Relaxed structures: PtPdF8

A uniaxial stress strained PtPdF8 along [100]. Positive strain is tensile. Indices refer to the conventional cell of the ordered crystal (C2). On the tetragonal axes of the simpler crystal in which Pd and Pt aren't told apart, [100] is of the type <110>. The atoms and the rest of the lattice relaxed, so that the only stress is the imposed one.

PtPdF8 (C2), -1% uniaxial strain along [100], relaxed in PBE (VASP):
{"group": "C2", "cell": {"a": 9.395, "b": 6.052, "c": 6.699, "beta": 134.34}, "sites": [["F", "4c", 0.0103, 0.2547, 0.3056], ["F", "4c", 0.0117, 0.7246, 0.3077], ["F", "4c", 0.2011, 0.0079, 0.1904], ["F", "4c", 0.2054, 0.474, 0.194], ["Pd", "2b", 0, 0.5131, 0.5], ["Pt", "2a", 0, 0.2604, 0]]}

PtPdF8 (C2), -0.5% uniaxial strain along [100], relaxed in PBE (VASP):
{"group": "C2", "cell": {"a": 9.442, "b": 6.05, "c": 6.706, "beta": 134.6}, "sites": [["F", "4c", 0.004, 0.2547, 0.2994], ["F", "4c", 0.0051, 0.7246, 0.3011], ["F", "4c", 0.201, 0.0078, 0.1967], ["F", "4c", 0.2054, 0.4742, 0.2005], ["Pd", "2b", 0, 0.513, 0.5], ["Pt", "2a", 0, 0.2606, 0]]}

PtPdF8 (C2), +0.5% uniaxial strain along [100], relaxed in PBE (VASP):
{"group": "C2", "cell": {"a": 9.491, "b": 6.038, "c": 6.717, "beta": 134.77}, "sites": [["F", "4c", 0.0004, 0.2751, 0.2966], ["F", "4c", 0.0006, 0.7455, 0.7055], ["F", "4c", 0.2012, 0.9923, 0.2016], ["F", "4c", 0.2051, 0.5258, 0.2049], ["Pd", "2b", 0, 0.4869, 0.5], ["Pt", "2a", 0, 0.7396, 0]]}

PtPdF8 (C2), +1% uniaxial strain along [100], relaxed in PBE (VASP):
{"group": "C2", "cell": {"a": 9.447, "b": 6.03, "c": 6.719, "beta": 134.5}, "sites": [["F", "4c", 0.0071, 0.7456, 0.3019], ["F", "4c", 0.0084, 0.275, 0.3046], ["F", "4c", 0.2014, 0.9925, 0.1939], ["F", "4c", 0.2051, 0.5256, 0.1971], ["Pd", "2b", 0, 0.487, 0.5], ["Pt", "2a", 0, 0.7396, 0]]}

PtPdF8 (C2), +1% uniaxial strain along [100], other dimensions held, relaxed in PBE (VASP):
{"group": "C2", "cell": {"a": 9.523, "b": 6.042, "c": 6.745, "beta": 134.73}, "sites": [["F", "4c", 0.0006, 0.2757, 0.7038], ["F", "4c", 0.0018, 0.745, 0.7075], ["F", "4c", 0.2016, 0.9917, 0.2032], ["F", "4c", 0.2046, 0.5264, 0.2054], ["Pd", "2b", 0, 0.4869, 0.5], ["Pt", "2a", 0, 0.7396, 0]]}
